Computed properties of Ag3Tl2BiO6 (C2/m)

This crystal was built from AgTlO2 (R-3m) by replacing 33.3% of the Tl by Bi in an ordered pattern.

How was it computed?
Structure relaxed by r2SCAN in our DFT code. Relaxed separately: the hybrid HSE06 (our DFT code) and PBEsol (our DFT code).

Computing times, on virtual CPUs of a shared AMD EPYC server
Method | k-points | One run
r2SCAN (our DFT code) | 6×6×5 | 1.8 min on 1 CPU
PBEsol (our DFT code) | 6×6×5 | 62 s on 1 CPU
mBEEF (VASP) | 6×6×5 | not given
r2SCAN+D4 (our DFT code) | 6×6×5 | 52 s on 1 CPU
HSE06 (our DFT code) | 6×6×5 | 56 s on 8 CPUs
One run is the wall time to compute the 12-atom cell from scratch, at fixed geometry with those k-points, plus any analysis of its bands, orbitals and charges, which differs between methods.

Spin-orbit coupling is left out of the properties listed below, though the crystal holds Bi and Tl.

Where are the atoms?
data_Ag3Tl2BiO6
_symmetry_space_group_name_H-M 'C2/m'
_symmetry_Int_Tables_number 12
_cell_length_a 6.067
_cell_length_b 10.501
_cell_length_c 6.69
_cell_angle_alpha 90
_cell_angle_beta 107.44
_cell_angle_gamma 90
loop_
_atom_site_label
_atom_site_fract_x
_atom_site_fract_y
_atom_site_fract_z
O1 0.3891 0.3299 0.1755
O2 0.3968 0 0.1752
Ag1 0 0.1787 0.5
Ag2 0 0.5 0.5
Bi1 0 0 0
Tl1 0 0.3334 0

Tl has 6 O at 2.29 to 2.30 Å; Bi has 6 O at 2.34 Å.

What does the calculation predict?
Property | r2SCAN | HSE06 | PBEsol
Band gap (eV) | 1.38 | 2.09 | 1.14
Formation energy (eV/atom) | −0.648 | −0.503 | −0.588
Volume per atom (Å³) | 16.94 | 16.91 | 16.76
Bulk modulus (GPa) | n/a | 103 | 100
Harmonic-mean electron mass (m_e) | 1.153 | 1.226 | 1.011
Harmonic-mean hole mass (m_e) | 2.35 | 2.36 | 2.11

In r2SCAN the gap is indirect; the valence edge is mainly O p; the conduction edge is mainly O p and Tl s.

What is known of its stability?
At 0 K, r2SCAN finds a vibration that is very soft or unstable, though PBEsol finds no imaginary vibration at the zone centre.